Crystal record: Eu2Co12P7 (P-6)

The starting structure is Materials Project mp-1191681.

VASP relaxed the atoms and the lattice in PBE+U, with PBE PAW potentials (P, Co, Eu), a 520 eV cutoff, Gaussian smearing of 0.1 eV, U = 6 eV on Eu f and 4×7×4 k-points along the computed cell's own vectors. The spins are collinear and spin–orbit coupling is left out, so no moment has an orbital part. An atom's moment is the part within a sphere round it, so the atoms' moments needn't add up to the cell's. In a test, such moments on V to Ni lay typically 0.2 to 0.4 μB from measured ordered moments. In a test, a search of spin orders like the one below ended with antiparallel spins for three in four known antiferromagnets, and with parallel ones for seven in eight ferromagnets.

Computing times, on virtual CPUs of a shared Intel Xeon server
Method | k-points | Work | Runs | Total CPU time
PBE+U (VASP) | 4×7×4 | 1 cell of 21 atoms, relaxed | 6 | 41 h
A total includes any relaxation, mostly from another method's geometry, and further runs for band edges, spin states, other properties or references, whose cells and meshes can differ.

The PBE+U formation energy is against the pure elements, each relaxed by the same method, and has no fitted corrections. In a test on known compounds, such values lay typically 0.05 eV per atom from measured enthalpies, and over 0.18 in one case of ten. It doesn't show whether the crystal is stable against other compounds.

Property | Method and value
Net spin moment of the 21-atom cell | PBE+U gives 17.74 μB
Formation energy | PBE+U gives −0.662 eV/atom
Volume | PBE+U gives 12.28 Å³ per atom

In PBE+U the state given has parallel spins, and no gap or one of under 0.1 eV. Its spins started with sizes of 2.5 μB on Co and 7 μB on Eu. The crystal was first relaxed from a start with the spin of Eu opposed to those of the 3d metals, and two other patterns of signs were then tried at that geometry. The lower lay 2 meV per atom of Co or Eu below the first state, so it was relaxed in its turn and is the one given. The first had antiparallel spins that don't cancel, with a net moment of 10.19 μB for this cell. So small a difference leaves the true order open. The relaxation kept the symmetry of the atoms and their starting spins. Any distortions of under 0.02 Å were then averaged out. The crystal started in the space group Pm and ended in P-6. That change may belong to this one state at 0 K, and need not be seen in a sample.

The crystal is hexagonal, P-6 (No. 174), with a = 9.104 Å, c = 3.593 Å. These and the sites are of the conventional cell, and the computed one has 21 atoms.

Element | Site | Position | Spin moment in PBE+U (μB)
P | 3j | 0.1090, 0.4018, 0 | −0.01
P | 3k | 0.3982, 0.2917, 1/2 | −0.01
P | 1a | 0, 0, 0 | −0.02
Co | 3j | 0.0560, 0.6243, 0 | 0.25
Co | 3j | 0.2693, 0.1188, 0 | 0.26
Co | 3k | 0.4311, 0.0493, 1/2 | 0.16
Co | 3k | 0.1296, 0.2316, 1/2 | 0.69
Eu | 1e | 2/3, 1/3, 0 | 6.61
Eu | 1d | 1/3, 2/3, 1/2 | 6.62